Trigonal RuCo4NiAl2 from first principles

The starting structure is that of Co2NiAl (Fm-3m), with half of the Ni replaced by Ru in one ordered arrangement.

How was it computed?
The geometry is from r2SCAN (VASP, 450 eV cutoff) under symmetry constraints. Single-point runs followed with BEEF-vdW (VASP). Values from PBEsol (VASP) and the machine-learned potential PET-OMat-S follow a separate relaxation.

Computing times, on virtual CPUs of a shared AMD EPYC server
Method | k-points | One run
r2SCAN (VASP) | 11×11×11 | not given
r2SCAN (GPAW) | 11×11×11 | 59 min on 8 CPUs
PBEsol (VASP) | 11×11×11 | not given
BEEF-vdW (VASP) | 11×11×11 | not given
RPA@PBEsol (VASP) | n/a | not given
PET-OMat-S | n/a | under 1 s on 1 CPU
PBEsol+DMFT (w2dynamics) | 10×10×10 | not given
One run is the wall time to compute the 8-atom cell from scratch, at fixed geometry with those k-points, plus any analysis of its bands, orbitals and charges, which differs between methods. The RPA's time for a cell covers about twenty starts of its program, on the primitive cell and several k-meshes, which count as one run. DMFT's k-points and times are for primitive cells, which can have fewer atoms, and one run covers its bands and all the iterations of its loop.

r2SCAN tends to overstate a metal's moments. BEEF-vdW is a GGA with nonlocal correlation for dispersion forces, fitted with surface chemistry in mind. The density of states is a broadened average over interpolated bands, and can be 20% or more from the value at the Fermi level itself. The spins were started parallel, and another order may lie lower.

Where are the atoms?
{"space_group": "R-3m (No. 166, hexagonal axes)", "abc_angstrom": [4.056, 4.056, 19.842], "angles": [90, 90, 120], "sites": [["Al", "6c", 0, 0, 0.2493], ["Co", "6c", 0, 0, 0.3769], ["Co", "6c", 0, 0, 0.1266], ["Ni", "3b", 0, 0, 0.5], ["Ru", "3a", 0, 0, 0]]}

What does the calculation predict?
Property | r2SCAN | PBEsol | PET-OMat-S | BEEF-vdW
Formation energy (eV/atom) | −0.251 | −0.176 | −0.177 | n/a
Spin moment per atom (μB) | 1.00 | 0.83 | n/a | 0.89
Volume per atom (Å³) | 11.78 | 11.50 | 11.89 | n/a
Bulk modulus (GPa) | n/a | n/a | 185 | n/a
Density of states at E_F (states/eV per atom) | 0.27 | 0.85 | n/a | 0.74

It has no band gap in r2SCAN. Dynamical mean-field theory (PBEsol+DMFT in w2dynamics; U = 7.3 eV and J = 0.88 eV on Co d; U = 8.5 eV and J = 0.93 eV on Ni d; U = 4.7 eV and J = 0.62 eV on Ru d) describes the paramagnet at 600 K. Such results depend on U and J. The paramagnet is a metal whose quasiparticles are damped, so its mass enhancement is rough. It has a mass enhancement of 2.4 and unscreened d moments of up to 0.9 μB.

What is known of its stability?
At 0 K, PET-OMat-S finds no imaginary vibration in a supercell of 32 atoms. The RPA's numerical error is about 5 meV per atom in a crystal with a clear gap and 15 in one without (40 in a magnetic metal), or at times three times that, so it doesn't resolve smaller differences. Its formation energies count from magnetic elements whose own energies can be 0.1 to 0.2 eV per atom off. In RPA@PBEsol (VASP), at the r2SCAN geometry and so with some strain energy, this crystal's formation energy from the elements is −0.118 eV/atom.